Trigonal HfV2S3Se3 from first principles

HfV2S3Se3 was modelled from HfSn2S3Se3 (P3m1; itself made from SnSe2 by substitution) by replacing Sn by V.

How was it computed?
r2SCAN+D3(BJ): meta-GGA DFT (our DFT code), gave the structure
rVV10: plane-wave DFT (our DFT code), relaxed for itself

Computing times, on virtual CPUs of a shared AMD EPYC server
Method | k-points | One run
r2SCAN+D3(BJ) (our DFT code) | 9×9×2 | 2.5 min on 1 CPU
r2SCAN+D3(BJ) (VASP) | 9×9×2 | not given
rVV10 (our DFT code) | 9×9×2 | 2.1 min on 1 CPU
r2SCAN+rVV10 (VASP) | 9×9×2 | not given
HSE06+D3(BJ) (our DFT code) | 9×9×2 | 2.2 min on 8 CPUs
PBEsol+DMFT (w2dynamics) | 12×12×2 | not given
One run is the wall time to compute the 9-atom cell from scratch, at fixed geometry with those k-points, plus any analysis of its bands, orbitals and charges, which differs between methods. DMFT's k-points and times are for primitive cells, which can have fewer atoms, and one run covers its bands and all the iterations of its loop.

r2SCAN+D3(BJ) tends to overstate a metal's moments. The formation energy's elemental references include the S8 molecule. The density of states is a broadened average over interpolated bands, and can be 20% or more from the value at the Fermi level itself. Bulk HfV2S3Se3 was computed with parallel spins. At its relaxed geometry under rVV10, the lower of two antiparallel starts ends within 15 meV per magnetic atom, so the true order is left open.

Where are the atoms?
The crystal is trigonal (P3m1). Its primitive cell in extended XYZ format, in Å:
9
Lattice="3.4769 0 0 -1.7385 3.0111 0 0 0 17.6764" pbc="T T T"
S 1.738 1.004 4.303
S 0 2.007 1.403
S 1.738 1.004 10.419
Se 0 2.007 7.476
Se 1.738 1.004 16.252
Se 0 2.007 13.247
V 0 0 0.134
V 0 0 11.69
Hf 0 0 5.782

What does the calculation predict?
Property | r2SCAN+D3(BJ) | rVV10
Formation energy (eV/atom) | −1.166 | −0.988
Spin moment per atom (μB) | 0.23 | 0.23
Volume per atom (Å³) | 20.56 | 21.15
Bulk modulus (GPa) | n/a | 39
Density of states at E_F (states/eV per atom) | 0.39 | 0.46
Shear modulus (GPa) | n/a | 22

It has no band gap in r2SCAN+D3(BJ), and the states at the Fermi level are mainly V d. Dynamical mean-field theory (PBEsol+DMFT in w2dynamics; U = 4.9 eV and J = 0.64 eV on V d; a static U of 3 eV on S p and 3 eV on Se p) describes the paramagnet at 600 K. Such results depend on U and J, and some true Mott insulators stay metals. The paramagnet is a metal whose quasiparticles are damped, so its mass enhancement is rough. It has a mass enhancement of 1.8 and unscreened d moments of up to 0.9 μB.